Relaxed structures: NiSi2

In NiSi2, one Si atom in 32 was replaced by Mg, Cd or Pt. All runs used one cell of 48 atoms, in which the atoms and the lattice relaxed.

NiSi2 (Fm-3m), relaxed in r2SCAN+SOC:
{"group": "Fm-3m", "cell": {"a": 5.378}, "sites": [["Ni", "4a", 0, 0, 0], ["Si", "8c", 0.25, 0.25, 0.25]]}

Mg substituting for Si in NiSi2 (Fm-3m), 1 in 32, relaxed in r2SCAN:
{"group": "I-43m", "cell": {"a": 10.782}, "sites": [["Mg", "2a", 0, 0, 0], ["Ni", "8c", 0.1316, 0.1316, 0.1316], ["Ni", "24g", 0.1239, 0.3758, 0.3758], ["Si", "6b", 0, 0, 0.5], ["Si", "8c", 0.2466, 0.2466, 0.7534], ["Si", "12d", 0, 0.25, 0.5], ["Si", "12e", 0, 0, 0.2503], ["Si", "24g", 0, 0.2505, 0.7495]]}

Mg substituting for Si in NiSi2 (Fm-3m), 1 in 32, relaxed in PBEsol:
{"group": "I-43m", "cell": {"a": 10.799}, "sites": [["Mg", "2a", 0, 0, 0], ["Ni", "8c", 0.1316, 0.1316, 0.1316], ["Ni", "24g", 0.124, 0.3759, 0.3759], ["Si", "6b", 0, 0, 0.5], ["Si", "8c", 0.2465, 0.2465, 0.7535], ["Si", "12d", 0, 0.25, 0.5], ["Si", "12e", 0, 0, 0.2501], ["Si", "24g", 0, 0.2505, 0.2505]]}

Mg substituting for Si in NiSi2 (Fm-3m), 1 in 32, relaxed in r2SCAN+SOC:
{"group": "I-43m", "cell": {"a": 10.783}, "sites": [["Mg", "2a", 0, 0, 0], ["Ni", "8c", 0.1316, 0.1316, 0.1316], ["Ni", "24g", 0.1239, 0.3758, 0.3758], ["Si", "6b", 0, 0, 0.5], ["Si", "8c", 0.2466, 0.2466, 0.7534], ["Si", "12d", 0, 0.25, 0.5], ["Si", "12e", 0, 0, 0.2503], ["Si", "24g", 0, 0.2505, 0.7495]]}

Mg substituting for Si in NiSi2 (Fm-3m), 1 in 32, relaxed in HSE06:
{"group": "I-43m", "cell": {"a": 10.765}, "sites": [["Mg", "2a", 0, 0, 0], ["Ni", "8c", 0.1318, 0.1318, 0.1318], ["Ni", "24g", 0.1237, 0.3758, 0.3758], ["Si", "6b", 0, 0, 0.5], ["Si", "8c", 0.2463, 0.2463, 0.7537], ["Si", "12d", 0, 0.25, 0.5], ["Si", "12e", 0, 0, 0.2506], ["Si", "24g", 0.0002, 0.2505, 0.7495]]}

Cd substituting for Si in NiSi2 (Fm-3m), 1 in 32, relaxed in r2SCAN:
{"group": "I-43m", "cell": {"a": 10.805}, "sites": [["Cd", "2a", 0, 0, 0], ["Ni", "8c", 0.1343, 0.1343, 0.1343], ["Ni", "24g", 0.124, 0.376, 0.376], ["Si", "6b", 0, 0, 0.5], ["Si", "8c", 0.2456, 0.2456, 0.7544], ["Si", "12d", 0, 0.25, 0.5], ["Si", "12e", 0, 0, 0.252], ["Si", "24g", 0, 0.251, 0.251]]}

Cd substituting for Si in NiSi2 (Fm-3m), 1 in 32, relaxed in PBEsol:
{"group": "I-43m", "cell": {"a": 10.817}, "sites": [["Cd", "2a", 0, 0, 0], ["Ni", "8c", 0.1341, 0.1341, 0.1341], ["Ni", "24g", 0.124, 0.124, 0.6242], ["Si", "6b", 0, 0, 0.5], ["Si", "8c", 0.2456, 0.2456, 0.7544], ["Si", "12d", 0, 0.25, 0.5], ["Si", "12e", 0, 0, 0.2513], ["Si", "24g", 0.0002, 0.251, 0.251]]}

Cd substituting for Si in NiSi2 (Fm-3m), 1 in 32, relaxed in r2SCAN+SOC:
{"group": "I-43m", "cell": {"a": 10.806}, "sites": [["Cd", "2a", 0, 0, 0], ["Ni", "8c", 0.1343, 0.1343, 0.1343], ["Ni", "24g", 0.124, 0.376, 0.376], ["Si", "6b", 0, 0, 0.5], ["Si", "8c", 0.2456, 0.2456, 0.7544], ["Si", "12d", 0, 0.25, 0.5], ["Si", "12e", 0, 0, 0.252], ["Si", "24g", 0, 0.251, 0.251]]}

Cd substituting for Si in NiSi2 (Fm-3m), 1 in 32, relaxed in HSE06:
{"group": "I-43m", "cell": {"a": 10.789}, "sites": [["Cd", "2a", 0, 0, 0], ["Ni", "8c", 0.1346, 0.1346, 0.1346], ["Ni", "24g", 0.1238, 0.376, 0.376], ["Si", "6b", 0, 0, 0.5], ["Si", "8c", 0.2452, 0.2452, 0.7548], ["Si", "12d", 0, 0.25, 0.5], ["Si", "12e", 0, 0, 0.2522], ["Si", "24g", 0.0001, 0.251, 0.749]]}

Pt substituting for Si in NiSi2 (Fm-3m), 1 in 32, relaxed in r2SCAN:
{"group": "I-43m", "cell": {"a": 10.77}, "sites": [["Ni", "8c", 0.1379, 0.1379, 0.1379], ["Ni", "24g", 0.1226, 0.1226, 0.6262], ["Pt", "2a", 0, 0, 0], ["Si", "6b", 0, 0, 0.5], ["Si", "8c", 0.2439, 0.2439, 0.7561], ["Si", "12d", 0, 0.25, 0.5], ["Si", "12e", 0, 0, 0.2392], ["Si", "24g", 0.0014, 0.2518, 0.2518]]}

Pt substituting for Si in NiSi2 (Fm-3m), 1 in 32, relaxed in PBEsol:
{"group": "I-43m", "cell": {"a": 10.782}, "sites": [["Ni", "8c", 0.1379, 0.1379, 0.1379], ["Ni", "24g", 0.1223, 0.1223, 0.6266], ["Pt", "2a", 0, 0, 0], ["Si", "6b", 0, 0, 0.5], ["Si", "8c", 0.2437, 0.2437, 0.7563], ["Si", "12d", 0, 0.25, 0.5], ["Si", "12e", 0, 0, 0.2383], ["Si", "24g", 0.0018, 0.252, 0.252]]}

Pt substituting for Si in NiSi2 (Fm-3m), 1 in 32, relaxed in r2SCAN+SOC:
{"group": "I-43m", "cell": {"a": 10.77}, "sites": [["Ni", "8c", 0.1379, 0.1379, 0.1379], ["Ni", "24g", 0.1226, 0.1226, 0.6263], ["Pt", "2a", 0, 0, 0], ["Si", "6b", 0, 0, 0.5], ["Si", "8c", 0.2439, 0.2439, 0.7561], ["Si", "12d", 0, 0.25, 0.5], ["Si", "12e", 0, 0, 0.239], ["Si", "24g", 0.0014, 0.2518, 0.2518]]}

Pt substituting for Si in NiSi2 (Fm-3m), 1 in 32, relaxed in HSE06:
{"group": "I-43m", "cell": {"a": 10.751}, "sites": [["Ni", "8c", 0.1386, 0.1386, 0.1386], ["Ni", "24g", 0.1224, 0.1224, 0.6263], ["Pt", "2a", 0, 0, 0], ["Si", "6b", 0, 0, 0.5], ["Si", "8c", 0.2433, 0.2433, 0.7567], ["Si", "12d", 0, 0.25, 0.5], ["Si", "12e", 0, 0, 0.2386], ["Si", "24g", 0.0013, 0.2519, 0.2519]]}
